Computed properties of Co4Ni (I4/m)

The starting structure is a calculated one from the Alexandria database (agm003194997).

Method
We optimised the atoms and lattice with plane-wave r2SCAN in our DFT code, keeping the symmetry. We then ran optB88-vdW+SOC (VASP) on the result. For comparison we relaxed it with PBEsol (our DFT code).

Computing times, on virtual CPUs of a shared AMD EPYC server
Method | k-points | One run
r2SCAN (our DFT code) | 11×11×11 | 2.8 min on 1 CPU
PBEsol (our DFT code) | 11×11×11 | 90 s on 1 CPU
optB88-vdW+SOC (VASP) | 11×11×11 | not given
MS-PBEl (VASP) | 11×11×11 | not given
r2SCAN+rVV10 (our DFT code) | 11×11×11 | 77 s on 1 CPU
HSE06 (our DFT code) | 9×9×9 | 62 s on 12 CPUs
HSE12s (our DFT code) | 9×9×9 | 2.3 min on 12 CPUs
PBEsol+DMFT (w2dynamics) | 12×12×12 | not given
One run is the wall time to compute the 5-atom cell from scratch, at fixed geometry with those k-points, plus any analysis of its bands, orbitals and charges, which differs between methods. DMFT's k-points and times are for primitive cells, which can have fewer atoms, and one run covers its bands and all the iterations of its loop.

r2SCAN tends to overstate a metal's moments. The density of states is a broadened average over interpolated bands, and can be 20% or more from the value at the Fermi level itself. Bulk Co4Ni was computed with parallel spins. At its relaxed geometry under PBEsol, the lower of two antiparallel starts ends about 115 meV per magnetic atom higher, and no other order was tried. A review of the runs doubts the spin moment per atom, density of states and formation energy from HSE06 (our DFT code) and HSE12s (our DFT code), as the run may have ended in a false, metastable or unconverged electronic or spin state. A review of the runs doubts the volume per atom from HSE06 (our DFT code), as the cell may not be fully relaxed.

Structure
The crystal is tetragonal (I4/m). Its primitive cell in JSON:
{"lattice_angstrom": [[-2.7558, 2.7558, 1.7616], [2.7558, -2.7558, 1.7616], [2.7558, 2.7558, -1.7616]], "species": ["Co", "Co", "Co", "Co", "Ni"], "fractional": [[0.201, 0.4, 0.6011], [0.799, 0.6, 0.3989], [0.6, 0.201, 0.801], [0.4, 0.799, 0.199], [0.0, 0.0, 0.0]]}

Properties
Property | r2SCAN | PBEsol | optB88-vdW+SOC
Formation energy (eV/atom) | −0.015 | 0.009 | n/a
Spin moment per atom (μB) | 1.62 | 1.41 | 1.39
Volume per atom (Å³) | 10.70 | 10.40 | n/a
Bulk modulus (GPa) | 214 | 240 | n/a
Density of states within 0.4 eV of E_F (states/eV per atom) | 0.89 | 1.11 | 1.18
Shear modulus (GPa) | 86 | 117 | n/a

It has no band gap in r2SCAN, and the states at the Fermi level are mainly Co d. Dynamical mean-field theory (PBEsol+DMFT in w2dynamics; U = 7.3 eV and J = 0.88 eV on Co d; U = 8.5 eV and J = 0.93 eV on Ni d) describes the paramagnet at 600 K. Such results depend on U and J. The paramagnet is a Fermi liquid. It has a mass enhancement of 2.4 and unscreened d moments of up to 0.9 μB.

Stability
At 0 K, PBEsol finds no imaginary vibration at the zone centre.